Relaxed structures: SrPtCuGa2

In SrPtCuGa2, one Ga atom in 12 (5-fold site) was replaced by Al, Ge or Sn. All runs used one cell of 30 atoms, in which the atoms and the lattice relaxed.

SrPtCuGa2 (Cmme), relaxed in r2SCAN:
{"group": "Cmme", "cell": {"a": 6.245, "b": 6.256, "c": 9.901}, "sites": [["Cu", "4a", 0.25, 0, 0], ["Ga", "4b", 0.25, 0, 0.5], ["Ga", "4g", 0, 0.25, 0.8877], ["Pt", "4g", 0, 0.25, 0.632], ["Sr", "4g", 0, 0.25, 0.2448]]}

SrPtCuGa2 (Cmme), relaxed in PBEsol:
{"group": "Cmme", "cell": {"a": 6.192, "b": 6.197, "c": 9.884}, "sites": [["Cu", "4a", 0.25, 0, 0], ["Ga", "4b", 0.25, 0, 0.5], ["Ga", "4g", 0, 0.25, 0.8872], ["Pt", "4g", 0, 0.25, 0.6327], ["Sr", "4g", 0, 0.25, 0.2446]]}

Al substituting for Ga (5-fold site) in SrPtCuGa2 (Cmme), 1 in 12, relaxed in r2SCAN:
{"group": "Cmm2", "cell": {"a": 6.272, "b": 18.772, "c": 9.871}, "sites": [["Al", "2b", 0, 0.5, 0.8866], ["Cu", "4c", 0.25, 0.25, 0.0003], ["Cu", "8f", 0.2491, 0.0835, 0.0002], ["Ga", "2a", 0, 0, 0.1122], ["Ga", "4c", 0.25, 0.25, 0.4993], ["Ga", "4e", 0, 0.1667, 0.8874], ["Ga", "4e", 0, 0.3336, 0.1119], ["Ga", "8f", 0.2496, 0.4167, 0.5005], ["Pt", "2a", 0, 0, 0.3687], ["Pt", "2b", 0, 0.5, 0.6346], ["Pt", "4e", 0, 0.1668, 0.6312], ["Pt", "4e", 0, 0.3336, 0.3682], ["Sr", "2a", 0, 0, 0.7541], ["Sr", "2b", 0, 0.5, 0.2447], ["Sr", "4e", 0, 0.1668, 0.2452], ["Sr", "4e", 0, 0.3325, 0.7546]]}

Al substituting for Ga (5-fold site) in SrPtCuGa2 (Cmme), 1 in 12, relaxed in PBEsol:
{"group": "Cmm2", "cell": {"a": 6.213, "b": 18.616, "c": 9.854}, "sites": [["Al", "2a", 0, 0, 0.8876], ["Cu", "4c", 0.25, 0.25, 0.0003], ["Cu", "8f", 0.2478, 0.416, 0.0003], ["Ga", "2b", 0, 0.5, 0.1125], ["Ga", "4c", 0.25, 0.25, 0.4992], ["Ga", "4e", 0, 0.1665, 0.1124], ["Ga", "4e", 0, 0.3329, 0.8863], ["Ga", "8f", 0.2494, 0.0831, 0.5005], ["Pt", "2a", 0, 0, 0.6357], ["Pt", "2b", 0, 0.5, 0.3678], ["Pt", "4e", 0, 0.1663, 0.3676], ["Pt", "4e", 0, 0.3333, 0.6315], ["Sr", "2a", 0, 0, 0.2441], ["Sr", "2b", 0, 0.5, 0.7546], ["Sr", "4e", 0, 0.1674, 0.7546], ["Sr", "4e", 0, 0.3332, 0.2453]]}

Ge substituting for Ga (5-fold site) in SrPtCuGa2 (Cmme), 1 in 12, relaxed in r2SCAN:
{"group": "Cmm2", "cell": {"a": 6.187, "b": 18.631, "c": 10.045}, "sites": [["Cu", "4c", 0.25, 0.25, 0.0004], ["Cu", "8f", 0.2418, 0.0754, 0.998], ["Ga", "2b", 0, 0.5, 0.1235], ["Ga", "4c", 0.25, 0.25, 0.5015], ["Ga", "4e", 0, 0.1638, 0.111], ["Ga", "4e", 0, 0.3374, 0.8939], ["Ga", "8f", 0.248, 0.4119, 0.4997], ["Ge", "2a", 0, 0, 0.8669], ["Pt", "2a", 0, 0, 0.6174], ["Pt", "2b", 0, 0.5, 0.3772], ["Pt", "4e", 0, 0.1696, 0.3643], ["Pt", "4e", 0, 0.3312, 0.6393], ["Sr", "2a", 0, 0, 0.255], ["Sr", "2b", 0, 0.5, 0.7493], ["Sr", "4e", 0, 0.1668, 0.7596], ["Sr", "4e", 0, 0.3341, 0.2398]]}

Ge substituting for Ga (5-fold site) in SrPtCuGa2 (Cmme), 1 in 12, relaxed in PBEsol:
{"group": "Cmm2", "cell": {"a": 6.122, "b": 18.52, "c": 10.005}, "sites": [["Cu", "4c", 0.25, 0.25, 0.0004], ["Cu", "8f", 0.2421, 0.0744, 0.998], ["Ga", "2b", 0, 0.5, 0.1262], ["Ga", "4c", 0.25, 0.25, 0.5016], ["Ga", "4e", 0, 0.1631, 0.1099], ["Ga", "4e", 0, 0.338, 0.8947], ["Ga", "8f", 0.2482, 0.4111, 0.4998], ["Ge", "2a", 0, 0, 0.8647], ["Pt", "2a", 0, 0, 0.6164], ["Pt", "2b", 0, 0.5, 0.3786], ["Pt", "4e", 0, 0.17, 0.3622], ["Pt", "4e", 0, 0.3308, 0.6413], ["Sr", "2a", 0, 0, 0.2562], ["Sr", "2b", 0, 0.5, 0.7478], ["Sr", "4e", 0, 0.1668, 0.7604], ["Sr", "4e", 0, 0.334, 0.2391]]}

Sn substituting for Ga (5-fold site) in SrPtCuGa2 (Cmme), 1 in 12, relaxed in r2SCAN:
{"group": "Cmm2", "cell": {"a": 6.283, "b": 18.605, "c": 10.068}, "sites": [["Cu", "4c", 0.25, 0.25, 0.9984], ["Cu", "8f", 0.2173, 0.4059, 0.0052], ["Ga", "2b", 0, 0.5, 0.1154], ["Ga", "4c", 0.25, 0.25, 0.4983], ["Ga", "4e", 0, 0.167, 0.1142], ["Ga", "4e", 0, 0.3264, 0.8723], ["Ga", "8f", 0.2477, 0.0815, 0.4993], ["Pt", "2a", 0, 0, 0.6338], ["Pt", "2b", 0, 0.5, 0.3673], ["Pt", "4e", 0, 0.1659, 0.3684], ["Pt", "4e", 0, 0.3343, 0.6237], ["Sn", "2a", 0, 0, 0.9064], ["Sr", "2a", 0, 0, 0.2462], ["Sr", "2b", 0, 0.5, 0.7577], ["Sr", "4e", 0, 0.1654, 0.7514], ["Sr", "4e", 0, 0.3326, 0.251]]}

Sn substituting for Ga (5-fold site) in SrPtCuGa2 (Cmme), 1 in 12, relaxed in PBEsol:
{"group": "Cmm2", "cell": {"a": 6.215, "b": 18.426, "c": 10.067}, "sites": [["Cu", "4c", 0.25, 0.25, 0.9988], ["Cu", "8f", 0.2177, 0.4041, 0.0051], ["Ga", "2b", 0, 0.5, 0.1122], ["Ga", "4c", 0.25, 0.25, 0.4983], ["Ga", "4e", 0, 0.1677, 0.1165], ["Ga", "4e", 0, 0.3252, 0.8697], ["Ga", "8f", 0.2474, 0.0802, 0.4993], ["Pt", "2a", 0, 0, 0.6385], ["Pt", "2b", 0, 0.5, 0.3633], ["Pt", "4e", 0, 0.1653, 0.3687], ["Pt", "4e", 0, 0.335, 0.623], ["Sn", "2a", 0, 0, 0.9093], ["Sr", "2a", 0, 0, 0.2446], ["Sr", "2b", 0, 0.5, 0.7596], ["Sr", "4e", 0, 0.1649, 0.7506], ["Sr", "4e", 0, 0.3329, 0.2521]]}
